Crystal record: SrPbSCl2 (P2/m)

This crystal was modelled from Ca2SCl2 (R-3m) by replacing 50% of the Ca by Sr in an ordered pattern, then replacing Ca by Pb.

We optimised the atoms and lattice with plane-wave r2SCAN+rVV10 in our DFT code, keeping the symmetry. We then ran the hybrid HSE06 (VASP) on the result. For comparison we relaxed it with rVV10 (our DFT code).

Computing times, on virtual CPUs of a shared AMD EPYC server
Method | k-points | One run
r2SCAN+rVV10 (our DFT code) | 6×3×3 | 55 s on 1 CPU
r2SCAN+rVV10 (VASP) | 6×3×3 | not given
rVV10 (our DFT code) | 6×3×3 | 36 s on 1 CPU
r2SCAN (GPAW) | 6×3×3 | not given
TASK (VASP) | 6×3×3 | not given
SOGGA11-X (VASP) | 3×2×2 | not given
HSE06 (VASP) | 4×2×2 | not given
One run is the wall time to compute the 10-atom cell from scratch, at fixed geometry with those k-points, plus any analysis of its bands, orbitals and charges, which differs between methods. Semilocal runs correct the energies, forces and stresses of HSE06 (VASP) for a coarse k-mesh, and a single run's time leaves them out.

Spin-orbit coupling is left out of the properties listed below, though the crystal holds Pb. The formation energy's elemental references include the S8 molecule. The HSE06 k-mesh is coarse, which can put its gap about 0.05 eV off.

The crystal is monoclinic (P2/m). Its primitive cell in extended XYZ format, in Å:
10
Lattice="4.3006 0 0 0 -7.4364 -0.0035 0 2.4776 -9.1381" pbc="T T T"
S 0 0 0
S 2.15 -3.718 -0.002
Cl 0 -4.955 -3.179
Cl 2.15 -1.234 -3.184
Cl 0 -0.003 -5.963
Cl 2.15 -3.725 -5.957
Sr 2.15 1.234 -7.369
Sr 2.15 -6.193 -1.772
Pb 0 -2.509 -7.498
Pb 0 -2.45 -1.644

Property | r2SCAN+rVV10 | HSE06 | rVV10
Band gap (eV) | 2.57 | 3.00 | 2.23
Formation energy (eV/atom) | −1.917 | n/a | −1.810
Volume per atom (Å³) | 29.23 | n/a | 29.53
Bulk modulus (GPa) | n/a | n/a | 26
Harmonic-mean electron mass (m_e) | 0.564 | 0.563 | 0.549
Harmonic-mean hole mass (m_e) | 1.87 | 1.62 | 1.50

In r2SCAN+rVV10 the gap is direct; the valence edge is mainly S p and Pb s; the conduction edge is mainly Pb p. SOGGA11-X typically makes a semiconductor's gap 1.6 eV too wide. The hybrid SOGGA11-X in the program VASP disagrees on the band gap, giving 4.52 eV.

At 0 K, rVV10 finds no imaginary vibration at the zone centre.